Relaxed structures: GaAlAs2

One point defect at a time was put into GaAlAs2: As vacancy (site 2 of 2); Cu interstitial. The perfect cell has 24 atoms. Its lattice was held, and the atoms relaxed.

GaAlAs2 (C222), relaxed in PBE (GPAW):
{"group": "C222", "cell": {"a": 5.75, "b": 17.261, "c": 5.752}, "sites": [["Al", "2a", 0, 0, 0], ["Al", "4h", 0, 0.1666, 0.5], ["As", "4k", 0.25, 0.25, 0.7475], ["As", "8l", 0.2477, 0.0833, 0.25], ["Ga", "2c", 0, 0.5, 0.5], ["Ga", "4g", 0, 0.3333, 0]]}

A neutral As vacancy (site 2 of 2) in GaAlAs2 (C222), 24-atom cell, relaxed in PBE (GPAW):
23
Lattice="5.7499 0 5.7521 -5.7499 0 5.7521 2.875 -8.6307 0" pbc="T T T"
Al 0.123 -0.109 0.174
As 1.35 -4.402 1.343
Al 2.823 -5.695 2.843
Al 0.019 -2.899 2.825
Ga -0.03 -8.591 2.898
Ga 5.873 -8.362 3.187
As 1.464 -7.195 4.312
As 4.321 -4.381 4.306
As -1.454 -4.276 4.331
As 1.411 -1.416 4.296
Ga 5.933 -6.071 5.42
Ga -0.015 -5.782 5.727
Ga 2.855 -2.904 5.7
Ga -2.918 -2.844 5.846
Al -0.05 -0.061 5.786
As 4.315 -7.213 7.127
As -1.439 -7.156 7.244
As 1.383 -4.304 7.2
As 4.26 -1.449 7.198
As -1.512 -1.346 7.304
Al 3.022 -5.619 8.467
Al -0.082 -2.867 8.639
As 1.397 -1.435 10.059

A neutral Cu interstitial in GaAlAs2 (C222), 24-atom cell, relaxed in PBE (GPAW):
25
Lattice="5.7499 0 5.7521 -5.7499 0 5.7521 2.875 -8.6307 0" pbc="T T T"
Al 0 0 0.13
As 1.437 -4.316 1.579
Cu 2.875 -8.629 2.994
Ga 5.803 -8.622 2.992
Al 2.867 -5.794 2.98
Al 0.008 -2.837 2.98
Ga -2.928 -0.009 2.992
As 4.332 -4.374 4.382
As -1.458 -4.257 4.382
As 1.4 -7.174 4.455
As 1.475 -1.457 4.454
Ga 5.764 -5.755 5.874
Ga -0.015 -5.643 5.859
Ga 2.89 -2.987 5.859
Ga -2.889 -2.877 5.874
Al 0 0 5.853
As -1.41 -7.174 7.273
As 4.29 -7.185 7.29
As 4.285 -1.456 7.274
As -1.416 -1.446 7.29
As 1.438 -4.315 7.37
Al 2.884 -5.759 8.753
Al -0.009 -2.872 8.753
As 1.474 -7.186 10.204
As 1.401 -1.445 10.204
